Relaxed structures: Pd6AlBi

A uniaxial stress strained Pd6AlBi along [001]. Positive strain is tensile. The atoms and the rest of the lattice relaxed, so that the only stress is the imposed one.

Pd6AlBi (P4/mmm), relaxed in PBEsol (VASP):
{"group": "P4/mmm", "cell": {"a": 3.966, "c": 7.885}, "sites": [["Al", "1b", 0, 0, 0.5], ["Bi", "1a", 0, 0, 0], ["Pd", "1c", 0.5, 0.5, 0], ["Pd", "1d", 0.5, 0.5, 0.5], ["Pd", "4i", 0, 0.5, 0.2663]]}

Pd6AlBi (P4/mmm), -0.5% uniaxial strain along [001], relaxed in PBEsol (VASP):
{"group": "P4/mmm", "cell": {"a": 3.974, "c": 7.846}, "sites": [["Al", "1b", 0, 0, 0.5], ["Bi", "1a", 0, 0, 0], ["Pd", "1c", 0.5, 0.5, 0], ["Pd", "1d", 0.5, 0.5, 0.5], ["Pd", "4i", 0, 0.5, 0.2664]]}

Pd6AlBi (P4/mmm), -1% uniaxial strain along [001], relaxed in PBEsol (VASP):
{"group": "P4/mmm", "cell": {"a": 3.982, "c": 7.807}, "sites": [["Al", "1b", 0, 0, 0.5], ["Bi", "1a", 0, 0, 0], ["Pd", "1c", 0.5, 0.5, 0], ["Pd", "1d", 0.5, 0.5, 0.5], ["Pd", "4i", 0, 0.5, 0.2665]]}

Pd6AlBi (P4/mmm), -1.5% uniaxial strain along [001], relaxed in PBEsol (VASP):
{"group": "P4/mmm", "cell": {"a": 3.99, "c": 7.767}, "sites": [["Al", "1b", 0, 0, 0.5], ["Bi", "1a", 0, 0, 0], ["Pd", "1c", 0.5, 0.5, 0], ["Pd", "1d", 0.5, 0.5, 0.5], ["Pd", "4i", 0, 0.5, 0.2666]]}

Pd6AlBi (P4/mmm), -1.5% uniaxial strain along [001], other dimensions held, relaxed in PBEsol (VASP):
{"group": "P4/mmm", "cell": {"a": 3.966, "c": 7.767}, "sites": [["Al", "1b", 0, 0, 0.5], ["Bi", "1a", 0, 0, 0], ["Pd", "1c", 0.5, 0.5, 0], ["Pd", "1d", 0.5, 0.5, 0.5], ["Pd", "4i", 0, 0.5, 0.2662]]}
